Relaxed structures: Pb3SSeTe

In Pb3SSeTe, one S atom in 6 was replaced by F, P or Cl. All runs used one cell of 36 atoms, in which the atoms and the lattice relaxed.

Pb3SSeTe (C2/m), relaxed in r2SCAN:
{"group": "C2/m", "cell": {"a": 14.59, "b": 4.413, "c": 12.468, "beta": 115.31}, "sites": [["Pb", "2a", 0, 0, 0], ["Pb", "2c", 0, 0, 0.5], ["Pb", "4i", 0.1504, 0.5, 0.8094], ["Pb", "4i", 0.1771, 0.5, 0.347], ["S", "4i", 0.1586, 0.5, 0.5809], ["Se", "4i", 0.0157, 0, 0.2586], ["Te", "4i", 0.1755, 0.5, 0.0887]]}

F substituting for S in Pb3SSeTe (C2/m), 1 in 6, relaxed in r2SCAN:
36
Lattice="7.3012 -6.6423 -0.0617 7.3012 6.6423 -0.0617 -5.4044 0 11.2407" pbc="T T T"
Pb 7.277 -2.238 -0.006
Pb 0.023 0 0.001
Pb 7.277 2.238 -0.006
Te 2.117 -2.203 0.932
Te 2.117 2.203 0.932
Te 9.37 0 1.051
Pb 4.145 -4.401 2.101
Pb 4.092 0 2.093
Pb 4.145 4.401 2.101
Se -1.149 0 2.834
Se 6.213 -2.172 2.866
Se 6.213 2.172 2.866
Pb 0.749 -2.251 3.87
Pb 8.101 0 3.878
Pb 0.749 2.251 3.87
S 2.815 -4.275 4.633
S 2.815 4.275 4.633
S 2.803 0 4.66
Pb 4.577 -2.118 5.623
Pb -2.613 0 5.592
Pb 4.577 2.118 5.623
S -0.784 -2.1 6.477
S -0.784 2.1 6.477
F 5.656 0 6.779
Pb 8.546 -2.212 7.185
Pb 8.546 2.212 7.185
Pb 1.103 0 7.286
Se 10.352 0 8.132
Se 3.025 -2.33 8.224
Se 3.025 2.33 8.224
Pb 5.14 -4.439 8.999
Pb 5.14 4.439 8.999
Pb 5.006 0 9.094
Te 7.108 -2.19 10.044
Te 7.108 2.19 10.044
Te -0.136 0 10.199

F substituting for S in Pb3SSeTe (C2/m), 1 in 6, relaxed in PBEsol:
36
Lattice="7.2012 -6.5405 -0.0624 7.2012 6.5405 -0.0624 -5.333 0 11.0709" pbc="T T T"
Pb 7.182 -2.204 -0.031
Pb 7.182 2.204 -0.031
Te 2.094 -2.176 0.919
Te 2.094 2.176 0.919
Te 9.255 0 0.999
Pb 4.121 -4.328 2.045
Pb 4.121 4.328 2.045
Pb 4.073 0 2.064
Se 6.117 -2.14 2.843
Se -1.114 0 2.809
Se 6.117 2.14 2.843
Pb 0.772 -2.179 3.82
Pb 8.033 0 3.836
Pb 0.772 2.179 3.82
S 2.776 -4.262 4.595
S 2.712 0 4.609
S 2.776 4.262 4.595
Pb 4.561 -2.122 5.522
Pb -2.615 0 5.496
Pb 4.561 2.122 5.522
S 6.421 -4.404 6.316
S 6.421 4.404 6.316
F 5.697 0 6.614
Pb 8.365 -2.19 7.051
Pb 8.365 2.19 7.051
Pb 1.11 0 7.166
Se 10.193 0 8.03
Se 2.942 -2.267 8.126
Se 2.942 2.267 8.126
Pb 5.031 -4.381 8.858
Pb 4.922 0 8.926
Pb 5.031 4.381 8.858
Te 6.985 -2.159 9.924
Te 6.985 2.159 9.924
Te -0.178 0 10.063
Pb -5.305 0 11.032

P substituting for S in Pb3SSeTe (C2/m), 1 in 6, relaxed in r2SCAN:
36
Lattice="7.2799 -6.6117 0.0173 7.2799 6.6117 0.0173 -5.2677 0 11.238" pbc="T T T"
Pb 0.008 0 -0.001
Te 2.075 -2.216 1.022
Te 9.338 0 0.988
Te 2.075 2.216 1.022
Pb 4.093 0 2.13
Pb 4.095 -4.397 2.159
Pb 4.095 4.397 2.159
Se 6.098 -2.236 2.922
Se -1.14 0 2.943
Se 6.098 2.236 2.922
Pb 0.755 -2.208 3.915
Pb 0.755 2.208 3.915
Pb 8.063 0 3.952
S 2.733 0 4.73
S 9.949 -2.096 4.75
S 9.949 2.096 4.75
Pb 4.752 -2.113 5.635
Pb 11.904 0 5.646
Pb 4.752 2.113 5.635
P 6.574 0 6.533
S 6.529 -4.376 6.566
S 6.529 4.376 6.566
Pb 8.52 -2.147 7.339
Pb 1.3 0 7.336
Pb 8.52 2.147 7.339
Se 3.174 -2.155 8.377
Se 10.435 0 8.409
Se 3.174 2.155 8.377
Pb 5.213 -4.396 9.101
Pb 5.229 0 9.077
Pb 5.213 4.396 9.101
Te 7.191 -2.195 10.311
Te -0.098 0 10.263
Te 7.191 2.195 10.311
Pb 2.02 -2.208 11.179
Pb 2.02 2.208 11.179

P substituting for S in Pb3SSeTe (C2/m), 1 in 6, relaxed in PBEsol:
36
Lattice="7.1807 -6.5136 0.0179 7.1807 6.5136 0.0179 -5.1946 0 11.0999" pbc="T T T"
Pb 0.002 0 0.026
Te 2.075 -2.182 0.985
Te 9.24 0 0.97
Te 2.075 2.182 0.985
Pb 4.054 -4.346 2.143
Pb 4.06 0 2.115
Pb 4.054 4.346 2.143
Se 6.054 -2.191 2.866
Se -1.101 0 2.888
Se 6.054 2.191 2.866
Pb 0.772 -2.186 3.881
Pb 7.94 0 3.911
Pb 0.772 2.186 3.881
S 2.664 -4.397 4.681
S 2.704 0 4.67
S 2.664 4.397 4.681
Pb 4.648 -2.102 5.578
Pb 11.749 0 5.591
Pb 4.648 2.102 5.578
P 6.484 0 6.448
S 6.449 -4.335 6.464
S 6.449 4.335 6.464
Pb 1.234 0 7.246
Pb 8.373 -2.117 7.253
Pb 8.373 2.117 7.253
Se 3.118 -2.14 8.255
Se 10.288 0 8.297
Se 3.118 2.14 8.255
Pb 5.109 -4.328 9.004
Pb 5.128 0 8.958
Pb 5.109 4.328 9.004
Te -0.103 0 10.137
Te 7.088 -2.161 10.183
Te 7.088 2.161 10.183
Pb 1.985 -2.177 11.074
Pb 1.985 2.177 11.074

Cl substituting for S in Pb3SSeTe (C2/m), 1 in 6, relaxed in r2SCAN:
36
Lattice="7.3406 -6.6538 -0.0576 7.3406 6.6538 -0.0576 -5.4272 0 11.2773" pbc="T T T"
Pb 7.295 -2.247 0.006
Pb 7.295 2.247 0.006
Te 2.099 -2.218 0.961
Te 9.432 0 0.954
Te 2.099 2.218 0.961
Pb 4.156 -4.411 2.081
Pb 4.088 0 2.143
Pb 4.156 4.411 2.081
Se 6.193 -2.193 2.868
Se -1.175 0 2.872
Se 6.193 2.193 2.868
Pb 8.087 0 3.78
Pb 0.736 -2.175 3.889
Pb 0.736 2.175 3.889
S 2.774 -4.37 4.65
S 2.727 0 4.678
S 2.774 4.37 4.65
Pb 4.527 -2.36 5.568
Pb -2.667 0 5.631
Pb 4.527 2.36 5.568
S 6.505 -4.485 6.457
Cl 6.498 0 6.512
S 6.505 4.485 6.457
Pb 1.269 -4.333 7.346
Pb 1.158 0 7.327
Pb 1.269 4.333 7.346
Se 10.41 0 8.204
Se 3.078 -2.238 8.301
Se 3.078 2.238 8.301
Pb 5.153 -4.47 9.067
Pb 5.153 4.47 9.067
Pb 5.056 0 9.244
Te 7.153 -2.21 10.14
Te 7.153 2.21 10.14
Te -0.166 0 10.243
Pb -5.398 0 11.253

Cl substituting for S in Pb3SSeTe (C2/m), 1 in 6, relaxed in PBEsol:
36
Lattice="7.2451 -6.5601 -0.0569 7.2451 6.5601 -0.0569 -5.3567 0 11.1229" pbc="T T T"
Pb 7.211 -2.211 -0.016
Pb 7.211 2.211 -0.016
Te 2.089 -2.187 0.942
Te 9.32 0 0.933
Te 2.089 2.187 0.942
Pb 4.123 -4.348 2.041
Pb 4.123 4.348 2.041
Pb 4.064 0 2.097
Se 6.115 -2.171 2.84
Se -1.146 0 2.835
Se 6.115 2.171 2.84
Pb 8.019 0 3.747
Pb 0.737 -2.15 3.84
Pb 0.737 2.15 3.84
S 2.72 -4.342 4.605
S 2.699 0 4.643
S 2.72 4.342 4.605
Pb 4.475 -2.31 5.479
Pb -2.649 0 5.546
Pb 4.475 2.31 5.479
S 6.438 -4.403 6.364
Cl 6.41 0 6.409
S 6.438 4.403 6.364
Pb 1.225 -4.266 7.229
Pb 1.128 0 7.213
Pb 1.225 4.266 7.229
Se 10.264 0 8.101
Se 3.029 -2.196 8.211
Se 3.029 2.196 8.211
Pb 5.058 -4.407 8.938
Pb 5.058 4.407 8.938
Pb 4.977 0 9.099
Te 7.046 -2.181 10.021
Te 7.046 2.181 10.021
Te -0.182 0 10.125
Pb -5.332 0 11.092
